Mo2Cu (I4/mmm)

Mo2Cu was built from Mo2Al (I4/mmm) by replacing Al by Cu.

Method
We optimised the atoms and lattice with plane-wave r2SCAN in our DFT code, keeping the symmetry. For comparison we relaxed it with PBEsol (our DFT code).

Computing times, on virtual CPUs of a shared AMD EPYC server
Method | k-points | One run
r2SCAN (our DFT code) | 13×13×13 | 34 s on 1 CPU
PBEsol (our DFT code) | 13×13×13 | 23 s on 1 CPU
TPSS (VASP) | 13×13×13 | not given
r2SCAN-L (VASP) | 13×13×13 | not given
HSE06 (our DFT code) | 11×11×11 | 57 s on 6 CPUs
HISS (our DFT code) | 11×11×11 | 62 s on 6 CPUs
One run is the wall time to compute the 3-atom cell from scratch, at fixed geometry with those k-points, plus any analysis of its bands, orbitals and charges, which differs between methods.

The plasma energy is the unscreened one, from the bands' slopes on the Fermi surface, which was sampled on a fine grid of its own, and not on the k-mesh. It is not the plasmon's energy, which is shifted by transitions between bands. Among metals that have been measured, Drude fits to optical data mostly come within 10% of such values for simple and noble metals. They are up to about 40% lower for transition metals and their compounds, and lower still for strongly correlated ones. The mean over directions is a root mean square. The resistivity is only the part that phonons cause in a perfect, ordered crystal, by the Boltzmann equation with harmonic phonons and no thermal expansion. In tests, half of 74 compounds measured 1.1 to 2 times r2SCAN's value, or 1.2 to 2.1 times PBEsol's, in part from their defects. A quarter measured more, carbides often several times as much, and a few about a third less than was computed. With a mean free path under about 3 nm a real metal's resistivity begins to saturate. That is left out, and may be why PBEsol puts titanium's and vanadium's about 25% high. Vanadium's is 60% high in r2SCAN, which makes its coupling too strong. The mean over directions is the inverse of the mean conductivity, and is near a polycrystal's value.

Structure
The crystal is tetragonal (I4/mmm). Its primitive cell in JSON:
{"lattice_angstrom": [[0.0, -3.2398, 0.0], [-3.2398, 0.0, 0.0], [1.6199, -1.6199, -4.1515]], "species": ["Cu", "Mo", "Mo"], "fractional": [[0.0, 0.0, 0.0], [0.3301, 0.6699, 0.3399], [0.6699, 0.3301, 0.6601]]}

Properties
Property | r2SCAN | PBEsol
Formation energy (eV/atom) | 0.300 | 0.284
Volume per atom (Å³) | 14.53 | 14.26
Resistivity from phonons at 300 K (mean over directions), in μΩ cm | 55.1 | 50.4
Drude plasma energy (mean over directions), in eV | 4.85 | 4.76

It has no band gap in r2SCAN, and the states at the Fermi level are mainly Mo d. It has none in HSE06 or HISS either. The force field EAM has no result, as it relaxes the crystal to another structure.

Stability
At 0 K, r2SCAN finds no imaginary vibration in a supercell of 192 atoms. In r2SCAN it is unstable against its elements.